Computed properties of SbNaS2 (P63/mmc)

This crystal was derived from NbSnS2 (P63/mmc) by replacing Nb by Sb, then replacing Sn by Na.

Method
VASP relaxed the cell in PBEsol, with PBE PAW potentials (Na_pv, S, Sb), a 520 eV cutoff, Gaussian smearing of 0.1 eV. That geometry also served for the hybrid HSE06 (our DFT code). A copy was also relaxed with the machine-learned potential PET-OMat-S.

Computing times, on virtual CPUs of a shared Intel Xeon (Granite Rapids) server
Method | k-points | One run
PBEsol (VASP) | 12×12×2 | not given
r2SCAN+SOC (our DFT code) | 12×12×2 | 4.1 min on 2 CPUs
HSE06 (our DFT code) | 7×7×1 | 2.9 min on 1 CPU
PET-OMat-S | n/a | under 1 s on 1 CPU
One run is the wall time to compute the 8-atom cell from scratch, at fixed geometry with those k-points, plus any analysis of its bands, orbitals and charges, which differs between methods.

A machine-learned potential finds that this structure, once disturbed, distorts and gains at least 232 meV per atom. The formation energy's elemental references include the S8 molecule. In PBEsol, the valence edge lies off the points of symmetry and was only roughly located, which at times puts the hole mass 10% or more off.

Structure
data_SbNaS2
_symmetry_space_group_name_H-M 'P63/mmc'
_symmetry_Int_Tables_number 194
_cell_length_a 3.885
_cell_length_b 3.885
_cell_length_c 16.787
_cell_angle_alpha 90
_cell_angle_beta 90
_cell_angle_gamma 120
loop_
_atom_site_label
_atom_site_fract_x
_atom_site_fract_y
_atom_site_fract_z
S1 0 0 0.1532
Sb1 0.3333 0.6667 0.25
Na1 0 0 0

Sb has 6 S at 2.77 Å.

Properties
Property | Method and value
Band gap (eV) | PBEsol gives 0.93, HSE06 gives 1.52
Formation energy (eV/atom) | PBEsol gives −0.321, PET-OMat-S gives −0.316
Volume per atom (Å³) | PBEsol gives 27.43, PET-OMat-S gives 28.68
Harmonic-mean electron mass (m_e) | PBEsol gives 0.234
Harmonic-mean hole mass (m_e) | PBEsol gives 0.52

In PBEsol the gap is indirect; the valence edge is mainly S p.

Experiment
A sample of this composition has been made, with a cell that fits C2/c (Leung et al., 2019).

Stability
At 0 K, PET-OMat-S finds it unstable, with imaginary vibration at the zone centre (down to 105i cm⁻¹).